Relaxed structures: NaBF4

In NaBF4, every F atom was replaced by H, Cl or Br. Each began in the structure of NaBF4, and the atoms and the lattice relaxed within its symmetry.

NaBH4 (Cmcm), unstable to distortion according to a learned potential, relaxed in PBEsol (VASP):
{"group": "Cmcm", "cell": {"a": 6.18, "b": 5.798, "c": 6.429}, "sites": [["B", "4c", 0, 0.2119, 0.75], ["H", "8f", 0, 0.3366, 0.5958], ["H", "8g", 0.1616, 0.0882, 0.75], ["Na", "4c", 0, 0.2703, 0.25]]}
